Relaxed structures: Li5HfP3

Biaxial strain was applied to Li5HfP3 in the (001) plane. Positive strain is tensile. Indices refer to the conventional cell of the ordered crystal (C2/c). On the cubic axes of the simpler crystal in which Li and Hf aren't told apart, (001) is of the type {210}. The atoms and the rest of the lattice relaxed, so that the only stress is the imposed one.

Li5HfP3 (C2/c), relaxed in PBE (GPAW):
{"group": "C2/c", "cell": {"a": 13.306, "b": 6.021, "c": 8.438, "beta": 108.6}, "sites": [["Hf", "4e", 0, 0.2388, 0.75], ["Li", "4e", 0, 0.2693, 0.25], ["Li", "8f", 0.1727, 0.2447, 0.5747], ["Li", "8f", 0.175, 0.263, 0.0987], ["P", "4a", 0, 0, 0], ["P", "8f", 0.1589, 0.4779, 0.8293]]}

Li5HfP3 (C2/c), -0.8% biaxial strain in the (001) plane, relaxed in PBE (GPAW):
{"group": "C2/c", "cell": {"a": 13.199, "b": 5.973, "c": 8.47, "beta": 108.45}, "sites": [["Hf", "4e", 0, 0.2379, 0.25], ["Li", "4e", 0, 0.2688, 0.75], ["Li", "8f", 0.1731, 0.2456, 0.0753], ["Li", "8f", 0.1745, 0.2634, 0.598], ["P", "4a", 0, 0, 0], ["P", "8f", 0.1596, 0.479, 0.3296]]}

Li5HfP3 (C2/c), -1.6% biaxial strain in the (001) plane, relaxed in PBE (GPAW):
{"group": "C2/c", "cell": {"a": 13.093, "b": 5.924, "c": 8.503, "beta": 108.28}, "sites": [["Hf", "4e", 0, 0.237, 0.25], ["Li", "4e", 0, 0.2684, 0.75], ["Li", "8f", 0.1735, 0.2466, 0.0758], ["Li", "8f", 0.174, 0.2637, 0.5973], ["P", "4a", 0, 0, 0], ["P", "8f", 0.1601, 0.48, 0.3299]]}

Li5HfP3 (C2/c), -2.4% biaxial strain in the (001) plane, relaxed in PBE (GPAW):
{"group": "C2/c", "cell": {"a": 12.986, "b": 5.876, "c": 8.536, "beta": 108.11}, "sites": [["Hf", "4e", 0, 0.2359, 0.25], ["Li", "4e", 0, 0.2681, 0.75], ["Li", "8f", 0.1735, 0.2642, 0.5966], ["Li", "8f", 0.1738, 0.2477, 0.0762], ["P", "4a", 0, 0, 0], ["P", "8f", 0.1607, 0.481, 0.3302]]}

Li5HfP3 (C2/c), -2.4% biaxial strain in the (001) plane, other dimensions held, relaxed in PBE (GPAW):
{"group": "C2/c", "cell": {"a": 12.986, "b": 5.876, "c": 8.418, "beta": 108.18}, "sites": [["Hf", "4e", 0, 0.2391, 0.25], ["Li", "4e", 0, 0.2661, 0.75], ["Li", "8f", 0.1737, 0.2473, 0.0759], ["Li", "8f", 0.174, 0.2629, 0.5973], ["P", "4a", 0, 0, 0], ["P", "8f", 0.161, 0.4825, 0.3306]]}
